Trigonal CuAlAsBr from first principles

This crystal was modelled from CuInAsBr (R3m; itself made from HgTe by substitution) by replacing In by Al.

We optimised the atoms and lattice with plane-wave PBE in GPAW, keeping the symmetry. We then ran the hybrid HSE06 (VASP) and PBEsol (Quantum ESPRESSO) on the result. For comparison we relaxed it with the machine-learned potential PET-MAD-S 1.6.

Computing times, on virtual CPUs of a shared server
Method | k-points | One run
PBE (GPAW) | 7×7×7 | 60 s on 2 CPUs
PBEsol (Quantum ESPRESSO) | 7×7×7 | not given
HSE06 (VASP) | 4×4×4 | not given
PET-MAD-S 1.6 | n/a | under 1 s on 1 CPU
One run is the wall time to compute the 4-atom cell from scratch, at fixed geometry with those k-points, plus any analysis of its bands, orbitals and charges, which differs between methods.

The formation energy's elemental references include the Br2 molecule.

The crystal is trigonal (R3m). Its primitive cell in extended XYZ format, in Å:
4
Lattice="3.5134 -2.0285 0 0 -4.0569 0 -1.1711 2.0285 -6.7062" pbc="T T T"
Cu 2.342 -4.057 -6.503
As 2.342 -4.057 -4.174
Br 1.171 -2.028 -0.93
Al 1.171 -2.028 -3.481

Al has 3 As at 2.44 and 1 Br at 2.55 Å; Cu has 1 As at 2.33 and 3 Br at 2.60 Å.

Property | Method and value
Band gap (eV) | PBE gives 1.14, HSE06 gives 2.33, PBEsol gives 1.01
Formation energy (eV/atom) | PBE gives −0.392, PET-MAD-S 1.6 gives −0.489
Volume per atom (Å³) | PBE gives 23.90, PET-MAD-S 1.6 gives 23.14
Bulk modulus (GPa) | PET-MAD-S 1.6 gives 52
Highest TO phonon at Γ (cm⁻¹) | PBE gives 372, PET-MAD-S 1.6 gives 391

In PBE the gap is direct; the valence edge is mainly Cu d and As p.

At 0 K, PBE finds no imaginary vibration at the zone centre.